Computed properties of MoCu2Al (P4mm)

This crystal was modelled from TaCu2Al (P4mm) by replacing Ta by Mo.

Our DFT code relaxed the cell in r2SCAN, with our DFT code's soft PAW datasets, plane waves to 500 eV, Gaussian smearing of 0.1 eV. A copy was also relaxed with PBEsol (our DFT code).

Computing times, on virtual CPUs of a shared AMD EPYC server
Method | k-points | One run
r2SCAN (our DFT code) | 13×13×5 | 30 s on 1 CPU
PBEsol (our DFT code) | 13×13×5 | 25 s on 1 CPU
rSCAN (GPAW) | 13×13×5 | not given
HSE03 (our DFT code) | 11×11×4 | 51 s on 2 CPUs
HSE06 (our DFT code) | 11×11×4 | 50 s on 2 CPUs
One run is the wall time to compute the 4-atom cell from scratch, at fixed geometry with those k-points, plus any analysis of its bands, orbitals and charges, which differs between methods.

The plasma energy is the unscreened one, from the bands' slopes on the Fermi surface, which was sampled on a fine grid of its own, and not on the k-mesh. It is not the plasmon's energy, which is shifted by transitions between bands. Among metals that have been measured, Drude fits to optical data mostly come within 10% of such values for simple and noble metals. They are up to about 40% lower for transition metals and their compounds, and lower still for strongly correlated ones. The mean over directions is a root mean square. The resistivity is only the part that phonons cause in a perfect, ordered crystal, by the Boltzmann equation with harmonic phonons and no thermal expansion. In tests, half of 74 compounds measured 1.1 to 2 times r2SCAN's value, or 1.2 to 2.1 times PBEsol's, in part from their defects. A quarter measured more, carbides often several times as much, and a few about a third less than was computed. The mean over directions is the inverse of the mean conductivity, and is near a polycrystal's value.

The crystal is tetragonal (P4mm). Its primitive cell in POSCAR format:
MoCu2Al
1.0
2.7478 0 0
0 2.7478 0
0 0 6.9859
Al Cu Mo
1 2 1
Direct
0.5 0.5 0.7691
0 0 0.0026
0.5 0.5 0.2244
0 0 0.4854

At 0 K, r2SCAN finds no imaginary vibration in a supercell of 200 atoms.

Property | r2SCAN | PBEsol
Formation energy (eV/atom) | −0.050 | −0.041
Volume per atom (Å³) | 13.19 | 13.05
Resistivity from phonons at 300 K (mean over directions), in μΩ cm | 15.3 | 14.6
Drude plasma energy (mean over directions), in eV | 5.15 | 5.12

It has no band gap in r2SCAN. It has none in HSE03 or HSE06 either.